Relaxed structures: SnGeSi

A uniaxial stress strained SnGeSi along [001]. Positive strain is tensile. Indices refer to the conventional cell of the ordered crystal (Pmm2). The atoms and the rest of the lattice relaxed, so that the only stress is the imposed one.

SnGeSi (Pmm2), relaxed in SCAN (VASP):
{"group": "Pmm2", "cell": {"a": 4.132, "b": 4.172, "c": 17.758}, "sites": [["Ge", "1a", 0, 0, 0.6798], ["Ge", "1c", 0.5, 0, 0.0724], ["Ge", "1c", 0.5, 0, 0.4002], ["Ge", "1d", 0.5, 0.5, 0.1496], ["Si", "1a", 0, 0, 0.3258], ["Si", "1a", 0, 0, 0.9978], ["Si", "1b", 0, 0.5, 0.9275], ["Si", "1d", 0.5, 0.5, 0.8564], ["Sn", "1b", 0, 0.5, 0.2396], ["Sn", "1b", 0, 0.5, 0.592], ["Sn", "1c", 0.5, 0, 0.7699], ["Sn", "1d", 0.5, 0.5, 0.4892]]}

SnGeSi (Pmm2), -1.5% uniaxial strain along [001], relaxed in r2SCAN (VASP):
{"group": "Pmm2", "cell": {"a": 4.157, "b": 4.188, "c": 17.488}, "sites": [["Ge", "1a", 0, 0, 0.6802], ["Ge", "1c", 0.5, 0, 0.0723], ["Ge", "1c", 0.5, 0, 0.3999], ["Ge", "1d", 0.5, 0.5, 0.1495], ["Si", "1a", 0, 0, 0.3254], ["Si", "1a", 0, 0, 0.9979], ["Si", "1b", 0, 0.5, 0.9275], ["Si", "1d", 0.5, 0.5, 0.8564], ["Sn", "1b", 0, 0.5, 0.2394], ["Sn", "1b", 0, 0.5, 0.5922], ["Sn", "1c", 0.5, 0, 0.7702], ["Sn", "1d", 0.5, 0.5, 0.489]]}

SnGeSi (Pmm2), -1.5% uniaxial strain along [001], relaxed in PBEsol (VASP):
{"group": "Pmm2", "cell": {"a": 4.145, "b": 4.189, "c": 17.425}, "sites": [["Ge", "1a", 0, 0, 0.6806], ["Ge", "1c", 0.5, 0, 0.0717], ["Ge", "1c", 0.5, 0, 0.3995], ["Ge", "1d", 0.5, 0.5, 0.1486], ["Si", "1a", 0, 0, 0.3249], ["Si", "1a", 0, 0, 0.9975], ["Si", "1b", 0, 0.5, 0.9281], ["Si", "1d", 0.5, 0.5, 0.8573], ["Sn", "1b", 0, 0.5, 0.239], ["Sn", "1b", 0, 0.5, 0.5927], ["Sn", "1c", 0.5, 0, 0.7713], ["Sn", "1d", 0.5, 0.5, 0.4887]]}

SnGeSi (Pmm2), -1.5% uniaxial strain along [001], relaxed in SCAN (VASP):
{"group": "Pmm2", "cell": {"a": 4.151, "b": 4.189, "c": 17.489}, "sites": [["Ge", "1a", 0, 0, 0.68], ["Ge", "1c", 0.5, 0, 0.0722], ["Ge", "1c", 0.5, 0, 0.4001], ["Ge", "1d", 0.5, 0.5, 0.1493], ["Si", "1a", 0, 0, 0.3258], ["Si", "1a", 0, 0, 0.9977], ["Si", "1b", 0, 0.5, 0.9276], ["Si", "1d", 0.5, 0.5, 0.8566], ["Sn", "1b", 0, 0.5, 0.2395], ["Sn", "1b", 0, 0.5, 0.592], ["Sn", "1c", 0.5, 0, 0.7701], ["Sn", "1d", 0.5, 0.5, 0.4892]]}

SnGeSi (Pmm2), -0.75% uniaxial strain along [001], relaxed in r2SCAN (VASP):
{"group": "Pmm2", "cell": {"a": 4.148, "b": 4.179, "c": 17.621}, "sites": [["Ge", "1a", 0, 0, 0.6801], ["Ge", "1c", 0.5, 0, 0.0724], ["Ge", "1c", 0.5, 0, 0.4], ["Ge", "1d", 0.5, 0.5, 0.1496], ["Si", "1a", 0, 0, 0.3255], ["Si", "1a", 0, 0, 0.9979], ["Si", "1b", 0, 0.5, 0.9274], ["Si", "1d", 0.5, 0.5, 0.8562], ["Sn", "1b", 0, 0.5, 0.2395], ["Sn", "1b", 0, 0.5, 0.5922], ["Sn", "1c", 0.5, 0, 0.77], ["Sn", "1d", 0.5, 0.5, 0.4891]]}

SnGeSi (Pmm2), -0.75% uniaxial strain along [001], relaxed in PBEsol (VASP):
{"group": "Pmm2", "cell": {"a": 4.134, "b": 4.18, "c": 17.558}, "sites": [["Ge", "1a", 0, 0, 0.6805], ["Ge", "1c", 0.5, 0, 0.0719], ["Ge", "1c", 0.5, 0, 0.3996], ["Ge", "1d", 0.5, 0.5, 0.1488], ["Si", "1a", 0, 0, 0.3249], ["Si", "1a", 0, 0, 0.9976], ["Si", "1b", 0, 0.5, 0.928], ["Si", "1d", 0.5, 0.5, 0.8571], ["Sn", "1b", 0, 0.5, 0.2391], ["Sn", "1b", 0, 0.5, 0.5927], ["Sn", "1c", 0.5, 0, 0.7711], ["Sn", "1d", 0.5, 0.5, 0.4887]]}

SnGeSi (Pmm2), -0.75% uniaxial strain along [001], relaxed in SCAN (VASP):
{"group": "Pmm2", "cell": {"a": 4.142, "b": 4.18, "c": 17.622}, "sites": [["Ge", "1a", 0, 0, 0.6799], ["Ge", "1c", 0.5, 0, 0.0723], ["Ge", "1c", 0.5, 0, 0.4002], ["Ge", "1d", 0.5, 0.5, 0.1494], ["Si", "1a", 0, 0, 0.3258], ["Si", "1a", 0, 0, 0.9977], ["Si", "1b", 0, 0.5, 0.9276], ["Si", "1d", 0.5, 0.5, 0.8565], ["Sn", "1b", 0, 0.5, 0.2395], ["Sn", "1b", 0, 0.5, 0.592], ["Sn", "1c", 0.5, 0, 0.77], ["Sn", "1d", 0.5, 0.5, 0.4892]]}

SnGeSi (Pmm2), +0.75% uniaxial strain along [001], relaxed in r2SCAN (VASP):
{"group": "Pmm2", "cell": {"a": 4.13, "b": 4.161, "c": 17.888}, "sites": [["Ge", "1a", 0, 0, 0.6799], ["Ge", "1c", 0.5, 0, 0.0727], ["Ge", "1c", 0.5, 0, 0.4002], ["Ge", "1d", 0.5, 0.5, 0.1499], ["Si", "1a", 0, 0, 0.3257], ["Si", "1a", 0, 0, 0.9979], ["Si", "1b", 0, 0.5, 0.9272], ["Si", "1d", 0.5, 0.5, 0.8559], ["Sn", "1b", 0, 0.5, 0.2397], ["Sn", "1b", 0, 0.5, 0.592], ["Sn", "1c", 0.5, 0, 0.7697], ["Sn", "1d", 0.5, 0.5, 0.4892]]}

SnGeSi (Pmm2), +0.75% uniaxial strain along [001], relaxed in PBEsol (VASP):
{"group": "Pmm2", "cell": {"a": 4.111, "b": 4.167, "c": 17.823}, "sites": [["Ge", "1a", 0, 0, 0.6803], ["Ge", "1c", 0.5, 0, 0.0724], ["Ge", "1c", 0.5, 0, 0.3997], ["Ge", "1d", 0.5, 0.5, 0.149], ["Si", "1a", 0, 0, 0.3249], ["Si", "1a", 0, 0, 0.9977], ["Si", "1b", 0, 0.5, 0.9279], ["Si", "1d", 0.5, 0.5, 0.8567], ["Sn", "1b", 0, 0.5, 0.2393], ["Sn", "1b", 0, 0.5, 0.5928], ["Sn", "1c", 0.5, 0, 0.7709], ["Sn", "1d", 0.5, 0.5, 0.4885]]}

SnGeSi (Pmm2), +0.75% uniaxial strain along [001], relaxed in SCAN (VASP):
{"group": "Pmm2", "cell": {"a": 4.122, "b": 4.165, "c": 17.888}, "sites": [["Ge", "1a", 0, 0, 0.6798], ["Ge", "1c", 0.5, 0, 0.0726], ["Ge", "1c", 0.5, 0, 0.4002], ["Ge", "1d", 0.5, 0.5, 0.1496], ["Si", "1a", 0, 0, 0.3257], ["Si", "1a", 0, 0, 0.9978], ["Si", "1b", 0, 0.5, 0.9275], ["Si", "1d", 0.5, 0.5, 0.8563], ["Sn", "1b", 0, 0.5, 0.2396], ["Sn", "1b", 0, 0.5, 0.592], ["Sn", "1c", 0.5, 0, 0.7699], ["Sn", "1d", 0.5, 0.5, 0.4891]]}

SnGeSi (Pmm2), +1.5% uniaxial strain along [001], relaxed in r2SCAN (VASP):
{"group": "Pmm2", "cell": {"a": 4.122, "b": 4.153, "c": 18.021}, "sites": [["Ge", "1a", 0, 0, 0.6798], ["Ge", "1c", 0.5, 0, 0.0728], ["Ge", "1c", 0.5, 0, 0.4002], ["Ge", "1d", 0.5, 0.5, 0.15], ["Si", "1a", 0, 0, 0.3258], ["Si", "1a", 0, 0, 0.998], ["Si", "1b", 0, 0.5, 0.9271], ["Si", "1d", 0.5, 0.5, 0.8558], ["Sn", "1b", 0, 0.5, 0.2398], ["Sn", "1b", 0, 0.5, 0.592], ["Sn", "1c", 0.5, 0, 0.7695], ["Sn", "1d", 0.5, 0.5, 0.4892]]}

SnGeSi (Pmm2), +1.5% uniaxial strain along [001], relaxed in PBEsol (VASP):
{"group": "Pmm2", "cell": {"a": 4.097, "b": 4.162, "c": 17.956}, "sites": [["Ge", "1a", 0, 0, 0.6803], ["Ge", "1c", 0.5, 0, 0.0726], ["Ge", "1c", 0.5, 0, 0.3996], ["Ge", "1d", 0.5, 0.5, 0.1491], ["Si", "1a", 0, 0, 0.3248], ["Si", "1a", 0, 0, 0.9977], ["Si", "1b", 0, 0.5, 0.9279], ["Si", "1d", 0.5, 0.5, 0.8566], ["Sn", "1b", 0, 0.5, 0.2393], ["Sn", "1b", 0, 0.5, 0.593], ["Sn", "1c", 0.5, 0, 0.771], ["Sn", "1d", 0.5, 0.5, 0.4882]]}

SnGeSi (Pmm2), +1.5% uniaxial strain along [001], relaxed in SCAN (VASP):
{"group": "Pmm2", "cell": {"a": 4.111, "b": 4.159, "c": 18.022}, "sites": [["Ge", "1a", 0, 0, 0.6798], ["Ge", "1c", 0.5, 0, 0.0727], ["Ge", "1c", 0.5, 0, 0.4001], ["Ge", "1d", 0.5, 0.5, 0.1496], ["Si", "1a", 0, 0, 0.3256], ["Si", "1a", 0, 0, 0.9978], ["Si", "1b", 0, 0.5, 0.9274], ["Si", "1d", 0.5, 0.5, 0.8563], ["Sn", "1b", 0, 0.5, 0.2396], ["Sn", "1b", 0, 0.5, 0.5921], ["Sn", "1c", 0.5, 0, 0.7699], ["Sn", "1d", 0.5, 0.5, 0.489]]}

SnGeSi (Pmm2), +1.5% uniaxial strain along [001], other dimensions held, relaxed in r2SCAN (VASP):
{"group": "Pmm2", "cell": {"a": 4.139, "b": 4.17, "c": 18.021}, "sites": [["Ge", "1a", 0, 0, 0.6798], ["Ge", "1c", 0.5, 0, 0.0728], ["Ge", "1c", 0.5, 0, 0.4003], ["Ge", "1d", 0.5, 0.5, 0.15], ["Si", "1a", 0, 0, 0.3258], ["Si", "1a", 0, 0, 0.998], ["Si", "1b", 0, 0.5, 0.9271], ["Si", "1d", 0.5, 0.5, 0.8557], ["Sn", "1b", 0, 0.5, 0.2398], ["Sn", "1b", 0, 0.5, 0.592], ["Sn", "1c", 0.5, 0, 0.7695], ["Sn", "1d", 0.5, 0.5, 0.4893]]}

SnGeSi (Pmm2), +1.5% uniaxial strain along [001], other dimensions held, relaxed in PBEsol (VASP):
{"group": "Pmm2", "cell": {"a": 4.123, "b": 4.173, "c": 17.956}, "sites": [["Ge", "1a", 0, 0, 0.6803], ["Ge", "1c", 0.5, 0, 0.0725], ["Ge", "1c", 0.5, 0, 0.3997], ["Ge", "1d", 0.5, 0.5, 0.1493], ["Si", "1a", 0, 0, 0.3249], ["Si", "1a", 0, 0, 0.9978], ["Si", "1b", 0, 0.5, 0.9277], ["Si", "1d", 0.5, 0.5, 0.8566], ["Sn", "1b", 0, 0.5, 0.2393], ["Sn", "1b", 0, 0.5, 0.5928], ["Sn", "1c", 0.5, 0, 0.7708], ["Sn", "1d", 0.5, 0.5, 0.4885]]}

SnGeSi (Pmm2), +1.5% uniaxial strain along [001], other dimensions held, relaxed in SCAN (VASP):
{"group": "Pmm2", "cell": {"a": 4.132, "b": 4.172, "c": 18.022}, "sites": [["Ge", "1a", 0, 0, 0.6798], ["Ge", "1c", 0.5, 0, 0.0727], ["Ge", "1c", 0.5, 0, 0.4002], ["Ge", "1d", 0.5, 0.5, 0.1497], ["Si", "1a", 0, 0, 0.3257], ["Si", "1a", 0, 0, 0.9978], ["Si", "1b", 0, 0.5, 0.9274], ["Si", "1d", 0.5, 0.5, 0.8563], ["Sn", "1b", 0, 0.5, 0.2396], ["Sn", "1b", 0, 0.5, 0.592], ["Sn", "1c", 0.5, 0, 0.7698], ["Sn", "1d", 0.5, 0.5, 0.4891]]}
